Relaxed structures: Pd2AuSn2

Films of Pd2AuSn2 with (11-20) faces were cut to different thicknesses. Each has the bulk's composition, and bare surfaces. Indices refer to the conventional cell of the ordered crystal (P3m1). The in-plane lattice was held at the bulk's, and all atoms relaxed.

Pd2AuSn2 (P3m1), relaxed in PBEsol (VASP):
{"group": "P3m1", "cell": {"a": 4.442, "c": 5.609}, "sites": [["Au", "1b", "1/3", "2/3", 0.0182], ["Pd", "1b", "1/3", "2/3", 0.5065], ["Pd", "1c", "2/3", "1/3", 0.7736], ["Sn", "1a", 0, 0, 0.6888], ["Sn", "1c", "2/3", "1/3", 0.2628]]}

The (11-20) surface of Pd2AuSn2 (P3m1), 4.4 Å film, relaxed in PBEsol (VASP):
10
Lattice="5.6087 0 0 0 7.6935 0 0 0 15.221" pbc="T T F"
Pd 1.325 6.482 6.334
Sn 1.603 3.68 6.392
Sn 4.124 6.599 6.445
Pd 2.8 1.245 6.871
Au 5.572 1.228 6.851
Pd 2.8 5.091 8.35
Au 5.572 5.075 8.37
Sn 4.124 2.753 8.776
Sn 1.603 7.526 8.829
Pd 1.325 2.635 8.887

The (11-20) surface of Pd2AuSn2 (P3m1), 6.7 Å film, relaxed in PBEsol (VASP):
15
Lattice="5.6087 0 0 0 7.6935 0 0 0 17.4419" pbc="T T F"
Sn 1.76 3.75 6.359
Pd 1.342 6.339 6.443
Sn 4.121 6.538 6.601
Au 5.553 1.19 6.748
Pd 2.777 1.269 6.772
Pd 1.201 2.739 8.721
Sn 4.091 2.683 8.721
Pd 2.757 5.084 8.721
Au 5.498 5.252 8.721
Sn 1.619 7.617 8.721
Au 5.553 1.19 10.694
Pd 2.777 1.269 10.67
Sn 4.121 6.538 10.841
Pd 1.342 6.339 10.999
Sn 1.76 3.75 11.083

The (11-20) surface of Pd2AuSn2 (P3m1), 8.9 Å film, relaxed in PBEsol (VASP):
20
Lattice="5.6087 0 0 0 7.6935 0 0 0 19.6629" pbc="T T F"
Sn 1.681 3.726 6.338
Pd 1.311 6.322 6.468
Sn 4.119 6.521 6.555
Au 5.583 1.183 6.699
Pd 2.819 1.282 6.698
Pd 1.252 2.641 8.742
Sn 4.116 2.638 8.709
Pd 2.753 5.107 8.715
Au 5.494 5.207 8.694
Sn 1.72 7.687 8.695
Pd 2.753 1.261 10.948
Pd 1.252 6.487 10.921
Au 5.494 1.36 10.969
Sn 1.72 3.84 10.968
Sn 4.116 6.485 10.954
Au 5.583 5.03 12.964
Pd 2.819 5.129 12.965
Sn 4.119 2.674 13.108
Pd 1.311 2.476 13.195
Sn 1.681 7.572 13.325
